SrEu4Ag5 (P4/mmm)

This crystal was built from SrCa4Ag5 (P4/mmm) by replacing Ca by Eu.

PBEsol: plane-wave DFT, gave the structure
HSE06: hybrid DFT, relaxed for itself
PET-OMat-S: machine-learned potential, relaxed for itself

Computing times, on virtual CPUs of a shared AMD EPYC server
Method | k-points | One run
PBEsol | 8×8×2 | 1.8 min on 1 CPU
r2SCAN | 8×8×2 | 69 s on 2 CPUs
HSE06 | 8×8×2 | 82 s on 16 CPUs
PET-OMat-S | n/a | under 1 s on 1 CPU
One run is the wall time to compute the 10-atom cell from scratch, at fixed geometry with those k-points, plus any analysis of its bands, orbitals and charges, which differs between methods.

PBEsol: Without U the 4f levels lie too near the Fermi level. HSE06: An open 4f shell can settle in one of several states, which need not be the lowest. HSE06 tends to make a metal's bands too wide and its moments too large, so a GGA is often nearer to measurement. Bulk SrEu4Ag5 was computed with parallel spins. At its relaxed geometry under PBEsol, the lower of two antiparallel starts ends within 15 meV per magnetic atom, so the true order is left open.

The crystal is tetragonal (P4/mmm). Its primitive cell in JSON:
{"lattice_angstrom": [[-3.7532, 0.0, 0.0], [0.0, -3.7532, 0.0], [0.0, 0.0, 18.4906]], "species": ["Eu", "Eu", "Eu", "Eu", "Sr", "Ag", "Ag", "Ag", "Ag", "Ag"], "fractional": [[0.0, 0.0, 0.2046], [0.0, 0.0, 0.7954], [0.0, 0.0, 0.4015], [0.0, 0.0, 0.5985], [0.0, 0.0, 0.0], [0.5, 0.5, 0.5], [0.5, 0.5, 0.1097], [0.5, 0.5, 0.8903], [0.5, 0.5, 0.3021], [0.5, 0.5, 0.6979]]}

Property | Method and value
Formation energy (eV/atom) | PBEsol gives −0.283, HSE06 gives −0.254, PET-OMat-S gives −0.316
Spin moment per atom (μB) | PBEsol gives 2.85, HSE06 gives 3.04
Volume per atom (Å³) | PBEsol gives 26.05, HSE06 gives 29.95, PET-OMat-S gives 28.68
Bulk modulus (GPa) | PBEsol gives 42, PET-OMat-S gives 34

It has no band gap in PBEsol, and the states at the Fermi level are mainly Eu f and Eu d. It has none in HSE06 either.

At 0 K, PBEsol finds no imaginary vibration at the zone centre.